Relaxed structures: Na3Sn

Films of Na3Sn with (100) faces were cut to different thicknesses. Each has the bulk's composition, and bare surfaces. The in-plane lattice was held at the bulk's, and all atoms relaxed.

The (100) surface of Na3Sn (I4/mmm), 4.8 Å film, relaxed in PBEsol:
8
Lattice="9.5123 0 0 0 4.8001 0 0 0 15.401" pbc="T T F"
Na 0 2.4 5.811
Na 2.926 0 6.474
Na 6.587 0 6.474
Sn 4.756 2.4 7.603
Sn 0 0 7.798
Na 1.831 2.4 8.927
Na 7.682 2.4 8.927
Na 4.756 0 9.59

The (100) surface of Na3Sn (I4/mmm), 7.2 Å film, relaxed in PBEsol:
12
Lattice="9.5123 0 0 0 4.8001 0 0 0 17.8019" pbc="T T F"
Na 2.698 0 6.44
Na 6.814 0 6.44
Na 0 2.4 6.692
Sn 4.756 2.4 7.075
Sn 0 0 8.901
Na 4.756 0 8.901
Na 2.201 2.4 8.901
Na 7.312 2.4 8.901
Sn 4.756 2.4 10.727
Na 0 2.4 11.109
Na 2.698 0 11.362
Na 6.814 0 11.362

The (100) surface of Na3Sn (I4/mmm), 9.6 Å film, relaxed in PBEsol:
16
Lattice="9.5123 0 0 0 4.8001 0 0 0 20.2029" pbc="T T F"
Na 2.746 0 6.264
Na 6.766 0 6.264
Na 0 2.4 6.622
Sn 4.756 2.4 6.822
Sn 0 0 8.773
Na 2.356 2.4 8.88
Na 7.156 2.4 8.88
Na 4.756 0 9.062
Na 0 2.4 11.141
Na 2.4 0 11.323
Na 7.112 0 11.323
Sn 4.756 2.4 11.43
Sn 0 0 13.38
Na 4.756 0 13.581
Na 2.01 2.4 13.939
Na 7.502 2.4 13.939
